Computed properties of NaPdF6 (R-3m)

This crystal was derived from CsPdF6 (R-3m) by replacing Cs by Na.

r2SCAN: meta-GGA DFT (VASP), gave the structure
PBEsol: plane-wave DFT (VASP), relaxed for itself
PET-MAD-S 1.6: machine-learned potential, relaxed for itself
MS-B86bl: meta-GGA DFT (VASP), relaxed for itself

Computing times, on virtual CPUs of a shared Intel Xeon server
Method | k-points | One run
r2SCAN (VASP) | 7×7×7 | not given
r2SCAN (GPAW) | 7×7×7 | 3.1 min on 6 CPUs
PBEsol (VASP) | 7×7×7 | not given
MS-B86bl (VASP) | 7×7×7 | not given
PET-MAD-S 1.6 | n/a | under 1 s on 1 CPU
PBEsol+DMFT (w2dynamics) | 10×10×10 | not given
One run is the wall time to compute the 8-atom cell from scratch, at fixed geometry with those k-points, plus any analysis of its bands, orbitals and charges, which differs between methods. DMFT's k-points and times are for primitive cells, which can have fewer atoms, and one run covers its bands and all the iterations of its loop.

A machine-learned potential finds that this structure, once disturbed, distorts and gains at least 33 meV per atom. MS-B86bl is a meta-GGA “made simple”, meant for molecules on metals. The density of states is a broadened average over interpolated bands, and can be 20% or more from the value at the Fermi level itself.

data_NaPdF6
_symmetry_space_group_name_H-M 'R-3m'
_symmetry_Int_Tables_number 166
_cell_length_a 7.072
_cell_length_b 7.072
_cell_length_c 6.939
_cell_angle_alpha 90
_cell_angle_beta 90
_cell_angle_gamma 120
loop_
_atom_site_label
_atom_site_fract_x
_atom_site_fract_y
_atom_site_fract_z
F1 0.2102 0.4203 0.0042
Pd1 0 0 0.5
Na1 0 0 0

Property | Method and value
Formation energy (eV/atom) | r2SCAN gives −1.689, PBEsol gives −1.553, PET-MAD-S 1.6 gives −1.688, MS-B86bl gives −1.423
Volume per atom (Å³) | r2SCAN gives 12.52, PBEsol gives 12.83, PET-MAD-S 1.6 gives 12.78, MS-B86bl gives 14.65
Density of states at E_F (states/eV per atom) | r2SCAN gives 0.78, PBEsol gives 0.87, MS-B86bl gives 1.05

It has no band gap in r2SCAN, and the states at the Fermi level are mainly F p and Pd d. In GPAW, r2SCAN gives a volume per atom of 13.09 Å³. The hybrid HSE06 in the program VASP has no result, as it failed a test of convergence. Dynamical mean-field theory (PBEsol+DMFT in w2dynamics; U = 5.2 eV and J = 0.7 eV on Pd d; a static U of 12 eV on F p) describes the paramagnet at 600 K. Such results depend on U and J, and some true Mott insulators stay metals. The paramagnet is a bad metal, in which d electrons of Pd scatter too strongly to form quasiparticles, so it has no mass enhancement. It has unscreened d moments of up to 0.7 μB.

At 0 K, PET-MAD-S 1.6 finds it unstable against strain.